Relaxed structures: GaIn4N5

In GaIn4N5, a fraction x of the N atoms was replaced by As. Every composition used one cell of 10 atoms with 5 of these sites, and the atoms and the lattice relaxed.

GaIn4AsN4 (Cm), relaxed in PBEsol:
{"group": "Cm", "cell": {"a": 18.972, "b": 3.51, "c": 5.127, "beta": 104.76}, "sites": [["As", "2a", 0.4077, 0.5, 0.6755], ["Ga", "2a", 0.0199, 0, 0.0401], ["In", "2a", 0.0953, 0.5, 0.6161], ["In", "2a", 0.1972, 0, 0.2165], ["In", "2a", 0.2836, 0.5, 0.797], ["In", "2a", 0.402, 0, 0.2986], ["N", "2a", 0.0116, 0.5, 0.2295], ["N", "2a", 0.1004, 0, 0.8724], ["N", "2a", 0.1914, 0.5, 0.4566], ["N", "2a", 0.2908, 0, 0.0476]]}

GaIn4AsN4 (Cm), relaxed in HSE06:
{"group": "Cm", "cell": {"a": 18.931, "b": 3.551, "c": 5.085, "beta": 104.67}, "sites": [["As", "2a", 0.0926, 0, 0.3283], ["Ga", "2a", 0.4809, 0.5, 0.9623], ["In", "2a", 0.098, 0.5, 0.6966], ["In", "2a", 0.2158, 0, 0.2008], ["In", "2a", 0.3026, 0.5, 0.7819], ["In", "2a", 0.4047, 0, 0.3835], ["N", "2a", 0.2091, 0.5, 0.9534], ["N", "2a", 0.3082, 0, 0.5435], ["N", "2a", 0.3995, 0.5, 0.1285], ["N", "2a", 0.4886, 0, 0.7712]]}

GaIn4As3N2 (Imm2), relaxed in PBEsol:
{"group": "Imm2", "cell": {"a": 3.907, "b": 19.524, "c": 5.526}, "sites": [["As", "2b", 0, 0.5, 0.2893], ["As", "4d", 0, 0.2983, 0.2303], ["Ga", "2a", 0, 0, 0.0544], ["In", "4d", 0, 0.1754, 0.0239], ["In", "4d", 0, 0.4059, 0.9507], ["N", "4d", 0, 0.0844, 0.2483]]}

GaIn4As3N2 (Imm2), relaxed in HSE06:
{"group": "Imm2", "cell": {"a": 3.927, "b": 19.558, "c": 5.527}, "sites": [["As", "2b", 0, 0.5, 0.2878], ["As", "4d", 0, 0.2988, 0.2322], ["Ga", "2a", 0, 0, 0.0549], ["In", "4d", 0, 0.1761, 0.0235], ["In", "4d", 0, 0.4056, 0.9507], ["N", "4d", 0, 0.0848, 0.2472]]}

GaIn4As4N (Imm2), unstable to distortion according to a learned potential, relaxed in PBEsol:
{"group": "Imm2", "cell": {"a": 4.045, "b": 20.905, "c": 5.675}, "sites": [["As", "4d", 0, 0.0872, 0.233], ["As", "4d", 0, 0.3079, 0.2406], ["Ga", "2a", 0, 0, 0.9378], ["In", "4d", 0, 0.1985, 0.0233], ["In", "4d", 0, 0.4196, 0.024], ["N", "2b", 0, 0.5, 0.2704]]}

GaIn4As4N (Imm2), unstable to distortion according to a learned potential, relaxed in HSE06:
{"group": "Imm2", "cell": {"a": 4.076, "b": 20.952, "c": 5.684}, "sites": [["As", "4d", 0, 0.0879, 0.2347], ["As", "4d", 0, 0.3076, 0.241], ["Ga", "2a", 0, 0, 0.9438], ["In", "4d", 0, 0.1987, 0.0195], ["In", "4d", 0, 0.4193, 0.024], ["N", "2b", 0, 0.5, 0.2676]]}
